Relaxed structures: AuCu

In AuCu, every Cu atom was replaced by Pd or Pt. Each began in the structure of AuCu, and the atoms and the lattice relaxed within its symmetry.

AuCu (Pmmn), relaxed in AM05 (VASP) (doubtful: it relaxed to a cell whose proportions differ from the given one's by over 8%):
{"group": "Pmmn", "origin": 2, "cell": {"a": 2.764, "b": 3.622, "c": 5.71}, "sites": [["Au", "2a", 0.25, 0.25, 0.349], ["Cu", "2a", 0.25, 0.25, 0.8899]]}

AuCu (Pmmn), relaxed in vdW-DF3-opt1 (Quantum ESPRESSO):
{"group": "Pmmn", "origin": 2, "cell": {"a": 2.785, "b": 3.396, "c": 6.118}, "sites": [["Au", "2a", 0.25, 0.25, 0.345], ["Cu", "2a", 0.25, 0.25, 0.8996]]}

AuCu (Pmmn), relaxed in r2SCAN+SOC (our DFT code) (doubtful: it relaxed to a cell whose proportions differ from the given one's by over 8%):
{"group": "Pmmn", "origin": 2, "cell": {"a": 2.773, "b": 3.635, "c": 5.79}, "sites": [["Au", "2a", 0.25, 0.25, 0.3463], ["Cu", "2a", 0.25, 0.25, 0.8914]]}

AuCu (Pmmn), relaxed in HSE06 (our DFT code) (doubtful: it relaxed to a cell whose proportions differ from the given one's by over 8%):
{"group": "Pmmn", "origin": 2, "cell": {"a": 2.792, "b": 3.722, "c": 5.76}, "sites": [["Au", "2a", 0.25, 0.25, 0.3495], ["Cu", "2a", 0.25, 0.25, 0.8878]]}

AuCu (Pmmn), relaxed in HSE12s (our DFT code) (doubtful: it relaxed to a cell whose proportions differ from the given one's by over 8%):
{"group": "Pmmn", "origin": 2, "cell": {"a": 2.792, "b": 3.78, "c": 5.717}, "sites": [["Au", "2a", 0.25, 0.25, 0.3505], ["Cu", "2a", 0.25, 0.25, 0.8852]]}

AuCu (Pmmn), relaxed in optB88-vdW (CP2K) (doubtful: it relaxed to a cell whose proportions differ from the given one's by over 8%):
{"group": "Pmmn", "origin": 2, "cell": {"a": 2.818, "b": 3.71, "c": 5.849}, "sites": [["Au", "2a", 0.25, 0.25, 0.3481], ["Cu", "2a", 0.25, 0.25, 0.8896]]}

AuPd (Pmmn), relaxed in AM05 (VASP):
{"group": "Pmmn", "origin": 2, "cell": {"a": 2.823, "b": 3.968, "c": 5.591}, "sites": [["Au", "2a", 0.25, 0.25, 0.3688], ["Pd", "2a", 0.25, 0.25, 0.8772]]}

AuPd (Pmmn), relaxed in vdW-DF3-opt1 (Quantum ESPRESSO):
{"group": "Pmmn", "origin": 2, "cell": {"a": 2.846, "b": 3.997, "c": 5.63}, "sites": [["Au", "2a", 0.25, 0.25, 0.3687], ["Pd", "2a", 0.25, 0.25, 0.877]]}

AuPd (Pmmn), relaxed in r2SCAN+SOC (our DFT code):
{"group": "Pmmn", "origin": 2, "cell": {"a": 2.852, "b": 4.013, "c": 5.632}, "sites": [["Au", "2a", 0.25, 0.25, 0.3684], ["Pd", "2a", 0.25, 0.25, 0.876]]}

AuPd (Pmmn), relaxed in HSE06 (our DFT code):
{"group": "Pmmn", "origin": 2, "cell": {"a": 2.865, "b": 3.973, "c": 5.71}, "sites": [["Au", "2a", 0.25, 0.25, 0.368], ["Pd", "2a", 0.25, 0.25, 0.8764]]}

AuPt (Pmmn), relaxed in r2SCAN (our DFT code):
{"group": "Pmmn", "origin": 2, "cell": {"a": 2.832, "b": 3.944, "c": 5.865}, "sites": [["Au", "2a", 0.25, 0.25, 0.3709], ["Pt", "2a", 0.25, 0.25, 0.8844]]}

AuPt (Pmmn), relaxed in PBEsol (our DFT code):
{"group": "Pmmn", "origin": 2, "cell": {"a": 2.812, "b": 3.926, "c": 5.794}, "sites": [["Au", "2a", 0.25, 0.25, 0.3714], ["Pt", "2a", 0.25, 0.25, 0.8833]]}

AuPt (Pmmn), relaxed in AM05 (VASP):
{"group": "Pmmn", "origin": 2, "cell": {"a": 2.808, "b": 3.912, "c": 5.783}, "sites": [["Au", "2a", 0.25, 0.25, 0.3713], ["Pt", "2a", 0.25, 0.25, 0.8833]]}

AuPt (Pmmn), relaxed in vdW-DF3-opt1 (Quantum ESPRESSO):
{"group": "Pmmn", "origin": 2, "cell": {"a": 2.829, "b": 3.936, "c": 5.829}, "sites": [["Au", "2a", 0.25, 0.25, 0.3713], ["Pt", "2a", 0.25, 0.25, 0.8834]]}

AuPt (Pmmn), relaxed in HSE06 (our DFT code):
{"group": "Pmmn", "origin": 2, "cell": {"a": 2.842, "b": 3.956, "c": 5.803}, "sites": [["Au", "2a", 0.25, 0.25, 0.3716], ["Pt", "2a", 0.25, 0.25, 0.886]]}

AuPt (Pmmn), relaxed in HSE12s (our DFT code):
{"group": "Pmmn", "origin": 2, "cell": {"a": 2.85, "b": 3.934, "c": 5.81}, "sites": [["Au", "2a", 0.25, 0.25, 0.3709], ["Pt", "2a", 0.25, 0.25, 0.8858]]}

AuPt (Pmmn), relaxed in optB88-vdW (CP2K):
{"group": "Pmmn", "origin": 2, "cell": {"a": 2.866, "b": 3.988, "c": 5.909}, "sites": [["Au", "2a", 0.25, 0.25, 0.3714], ["Pt", "2a", 0.25, 0.25, 0.8836]]}

AuPd (Pmmn), held on the lattice of AuCu, relaxed in AM05 (VASP) (doubtful: it relaxed to a cell whose proportions differ from the given one's by over 8%):
{"group": "Pmmn", "origin": 2, "cell": {"a": 2.764, "b": 3.619, "c": 5.717}, "sites": [["Au", "2a", 0.25, 0.25, 0.368], ["Pd", "2a", 0.25, 0.25, 0.8806]]}

AuPd (Pmmn), held on the lattice of AuCu, relaxed in vdW-DF3-opt1 (Quantum ESPRESSO):
{"group": "Pmmn", "origin": 2, "cell": {"a": 2.785, "b": 3.396, "c": 6.117}, "sites": [["Au", "2a", 0.25, 0.25, 0.3671], ["Pd", "2a", 0.25, 0.25, 0.8824]]}

AuPd (Pmmn), held on the lattice of AuCu, relaxed in r2SCAN+SOC (our DFT code) (doubtful: it relaxed to a cell whose proportions differ from the given one's by over 8%):
{"group": "Pmmn", "origin": 2, "cell": {"a": 2.773, "b": 3.635, "c": 5.79}, "sites": [["Au", "2a", 0.25, 0.25, 0.3679], ["Pd", "2a", 0.25, 0.25, 0.8802]]}

AuPd (Pmmn), held on the lattice of AuCu, relaxed in HSE06 (our DFT code) (doubtful: it relaxed to a cell whose proportions differ from the given one's by over 8%):
{"group": "Pmmn", "origin": 2, "cell": {"a": 2.793, "b": 3.722, "c": 5.76}, "sites": [["Au", "2a", 0.25, 0.25, 0.3679], ["Pd", "2a", 0.25, 0.25, 0.8792]]}

AuPd (Pmmn), held on the lattice of AuCu, relaxed in HSE12s (our DFT code) (doubtful: it relaxed to a cell whose proportions differ from the given one's by over 8%):
{"group": "Pmmn", "origin": 2, "cell": {"a": 2.792, "b": 3.78, "c": 5.717}, "sites": [["Au", "2a", 0.25, 0.25, 0.3682], ["Pd", "2a", 0.25, 0.25, 0.8785]]}
